Relaxed structures: Mg4ZnSe5

In Mg4ZnSe5, every Se atom was replaced by S or Te. Each began in the structure of Mg4ZnSe5, and the atoms and the lattice relaxed within its symmetry.

Mg4ZnSe5 (R3m), relaxed in AM05 (VASP):
{"group": "R3m", "cell": {"a": 4.164, "c": 51.199}, "sites": [["Mg", "3a", 0, 0, 0.0001], ["Mg", "3a", 0, 0, 0.1979], ["Mg", "3a", 0, 0, 0.4013], ["Mg", "3a", 0, 0, 0.599], ["Se", "3a", 0, 0, 0.1474], ["Se", "3a", 0, 0, 0.3509], ["Se", "3a", 0, 0, 0.5487], ["Se", "3a", 0, 0, 0.7517], ["Se", "3a", 0, 0, 0.9498], ["Zn", "3a", 0, 0, 0.7995]]}

Mg4ZnSe5 (R3m), relaxed in vdW-DF2 (VASP):
{"group": "R3m", "cell": {"a": 4.262, "c": 52.168}, "sites": [["Mg", "3a", 0, 0, 0.1989], ["Mg", "3a", 0, 0, 0.4006], ["Mg", "3a", 0, 0, 0.5994], ["Mg", "3a", 0, 0, 0], ["Se", "3a", 0, 0, 0.1486], ["Se", "3a", 0, 0, 0.3503], ["Se", "3a", 0, 0, 0.5492], ["Se", "3a", 0, 0, 0.7504], ["Se", "3a", 0, 0, 0.9497], ["Zn", "3a", 0, 0, 0.7993]]}

Mg4ZnSe5 (R3m), relaxed in LDA (CP2K):
{"group": "R3m", "cell": {"a": 4.131, "c": 50.806}, "sites": [["Mg", "3a", 0, 0, 0], ["Mg", "3a", 0, 0, 0.1977], ["Mg", "3a", 0, 0, 0.4015], ["Mg", "3a", 0, 0, 0.5989], ["Se", "3a", 0, 0, 0.1472], ["Se", "3a", 0, 0, 0.351], ["Se", "3a", 0, 0, 0.5485], ["Se", "3a", 0, 0, 0.752], ["Se", "3a", 0, 0, 0.9497], ["Zn", "3a", 0, 0, 0.7998]]}

Mg4ZnS5 (R3m), relaxed in AM05 (VASP):
{"group": "R3m", "cell": {"a": 3.961, "c": 48.673}, "sites": [["Mg", "3a", 0, 0, 0.0001], ["Mg", "3a", 0, 0, 0.1979], ["Mg", "3a", 0, 0, 0.4013], ["Mg", "3a", 0, 0, 0.599], ["S", "3a", 0, 0, 0.1474], ["S", "3a", 0, 0, 0.3509], ["S", "3a", 0, 0, 0.5486], ["S", "3a", 0, 0, 0.7517], ["S", "3a", 0, 0, 0.9498], ["Zn", "3a", 0, 0, 0.7995]]}

Mg4ZnS5 (R3m), relaxed in vdW-DF2 (VASP):
{"group": "R3m", "cell": {"a": 4.031, "c": 49.333}, "sites": [["Mg", "3a", 0, 0, 0], ["Mg", "3a", 0, 0, 0.1989], ["Mg", "3a", 0, 0, 0.4006], ["Mg", "3a", 0, 0, 0.5994], ["S", "3a", 0, 0, 0.1486], ["S", "3a", 0, 0, 0.3503], ["S", "3a", 0, 0, 0.5491], ["S", "3a", 0, 0, 0.7504], ["S", "3a", 0, 0, 0.9497], ["Zn", "3a", 0, 0, 0.7993]]}

Mg4ZnS5 (R3m), relaxed in LDA (CP2K):
{"group": "R3m", "cell": {"a": 3.934, "c": 48.392}, "sites": [["Mg", "3a", 0, 0, 0.4012], ["Mg", "3a", 0, 0, 0.5984], ["Mg", "3a", 0, 0, 0.8024], ["Mg", "3a", 0, 0, 0], ["S", "3a", 0, 0, 0.0503], ["S", "3a", 0, 0, 0.2478], ["S", "3a", 0, 0, 0.4516], ["S", "3a", 0, 0, 0.6489], ["S", "3a", 0, 0, 0.853], ["Zn", "3a", 0, 0, 0.2003]]}

Mg4ZnTe5 (R3m), relaxed in r2SCAN (our DFT code):
{"group": "R3m", "cell": {"a": 4.516, "c": 55.576}, "sites": [["Mg", "3a", 0, 0, 0.4011], ["Mg", "3a", 0, 0, 0.5987], ["Mg", "3a", 0, 0, 0.8022], ["Mg", "3a", 0, 0, 0.9999], ["Te", "3a", 0, 0, 0.0502], ["Te", "3a", 0, 0, 0.2482], ["Te", "3a", 0, 0, 0.4514], ["Te", "3a", 0, 0, 0.6491], ["Te", "3a", 0, 0, 0.8526], ["Zn", "3a", 0, 0, 0.2004]]}

Mg4ZnTe5 (R3m), relaxed in AM05 (VASP):
{"group": "R3m", "cell": {"a": 4.511, "c": 55.592}, "sites": [["Mg", "3a", 0, 0, 0.4011], ["Mg", "3a", 0, 0, 0.5986], ["Mg", "3a", 0, 0, 0.8023], ["Mg", "3a", 0, 0, 0.9999], ["Te", "3a", 0, 0, 0.0502], ["Te", "3a", 0, 0, 0.2479], ["Te", "3a", 0, 0, 0.4514], ["Te", "3a", 0, 0, 0.649], ["Te", "3a", 0, 0, 0.8528], ["Zn", "3a", 0, 0, 0.2003]]}

Mg4ZnTe5 (R3m), relaxed in vdW-DF2 (VASP):
{"group": "R3m", "cell": {"a": 4.63, "c": 56.715}, "sites": [["Mg", "3a", 0, 0, 0.1987], ["Mg", "3a", 0, 0, 0.4008], ["Mg", "3a", 0, 0, 0.5993], ["Mg", "3a", 0, 0, 0], ["Te", "3a", 0, 0, 0.1483], ["Te", "3a", 0, 0, 0.3504], ["Te", "3a", 0, 0, 0.549], ["Te", "3a", 0, 0, 0.7508], ["Te", "3a", 0, 0, 0.9497], ["Zn", "3a", 0, 0, 0.7994]]}

Mg4ZnTe5 (R3m), relaxed in LDA (CP2K):
{"group": "R3m", "cell": {"a": 4.47, "c": 55.194}, "sites": [["Mg", "3a", 0, 0, 0.1974], ["Mg", "3a", 0, 0, 0.4014], ["Mg", "3a", 0, 0, 0.5987], ["Mg", "3a", 0, 0, 0], ["Te", "3a", 0, 0, 0.1471], ["Te", "3a", 0, 0, 0.3511], ["Te", "3a", 0, 0, 0.5485], ["Te", "3a", 0, 0, 0.7524], ["Te", "3a", 0, 0, 0.9498], ["Zn", "3a", 0, 0, 0.7999]]}

Mg4ZnS5 (R3m), held on the lattice of Mg4ZnSe5, relaxed in r2SCAN (our DFT code):
{"group": "R3m", "cell": {"a": 4.162, "c": 51.114}, "sites": [["Mg", "3a", 0, 0, 0.0003], ["Mg", "3a", 0, 0, 0.1981], ["Mg", "3a", 0, 0, 0.4014], ["Mg", "3a", 0, 0, 0.5992], ["S", "3a", 0, 0, 0.1475], ["S", "3a", 0, 0, 0.3509], ["S", "3a", 0, 0, 0.5487], ["S", "3a", 0, 0, 0.7515], ["S", "3a", 0, 0, 0.9498], ["Zn", "3a", 0, 0, 0.7989]]}

Mg4ZnS5 (R3m), held on the lattice of Mg4ZnSe5, relaxed in AM05 (VASP):
{"group": "R3m", "cell": {"a": 4.164, "c": 51.2}, "sites": [["Mg", "3a", 0, 0, 0.4009], ["Mg", "3a", 0, 0, 0.5985], ["Mg", "3a", 0, 0, 0.802], ["Mg", "3a", 0, 0, 0.9997], ["S", "3a", 0, 0, 0.0502], ["S", "3a", 0, 0, 0.2484], ["S", "3a", 0, 0, 0.4514], ["S", "3a", 0, 0, 0.649], ["S", "3a", 0, 0, 0.8526], ["Zn", "3a", 0, 0, 0.2011]]}

Mg4ZnS5 (R3m), held on the lattice of Mg4ZnSe5, relaxed in vdW-DF2 (VASP):
{"group": "R3m", "cell": {"a": 4.262, "c": 52.168}, "sites": [["Mg", "3a", 0, 0, 0], ["Mg", "3a", 0, 0, 0.1991], ["Mg", "3a", 0, 0, 0.4006], ["Mg", "3a", 0, 0, 0.5995], ["S", "3a", 0, 0, 0.1487], ["S", "3a", 0, 0, 0.3503], ["S", "3a", 0, 0, 0.5492], ["S", "3a", 0, 0, 0.7502], ["S", "3a", 0, 0, 0.9497], ["Zn", "3a", 0, 0, 0.7989]]}

Mg4ZnS5 (R3m), held on the lattice of Mg4ZnSe5, relaxed in LDA (CP2K):
{"group": "R3m", "cell": {"a": 4.131, "c": 50.816}, "sites": [["Mg", "3a", 0, 0, 0.0003], ["Mg", "3a", 0, 0, 0.1977], ["Mg", "3a", 0, 0, 0.4019], ["Mg", "3a", 0, 0, 0.5991], ["S", "3a", 0, 0, 0.1467], ["S", "3a", 0, 0, 0.3512], ["S", "3a", 0, 0, 0.5485], ["S", "3a", 0, 0, 0.7521], ["S", "3a", 0, 0, 0.9498], ["Zn", "3a", 0, 0, 0.799]]}
